Relaxed structures: C

A uniaxial stress strained pure C along [100]. Positive strain is tensile. The atoms and the rest of the lattice relaxed, so that the only stress is the imposed one.

C (Fmmm), -1% uniaxial strain along [100], relaxed in rev-vdW-DF2 (VASP):
{"group": "Fmmm", "cell": {"a": 2.442, "b": 4.277, "c": 6.676}, "sites": [["C", "8h", 0, 0.1664, 0.5]]}

C (Fmmm), +1% uniaxial strain along [100], relaxed in rev-vdW-DF2 (VASP):
{"group": "Fmmm", "cell": {"a": 2.491, "b": 4.262, "c": 6.675}, "sites": [["C", "8h", 0, 0.167, 0]]}

C (Fmmm), +2% uniaxial strain along [100], relaxed in rev-vdW-DF2 (VASP):
{"group": "Fmmm", "cell": {"a": 2.516, "b": 4.255, "c": 6.675}, "sites": [["C", "8h", 0, 0.1673, 0]]}

C (Fmmm), +2% uniaxial strain along [100], other dimensions held, relaxed in rev-vdW-DF2 (VASP):
{"group": "Fmmm", "cell": {"a": 2.516, "b": 4.269, "c": 6.673}, "sites": [["C", "8h", 0, 0.1672, 0]]}
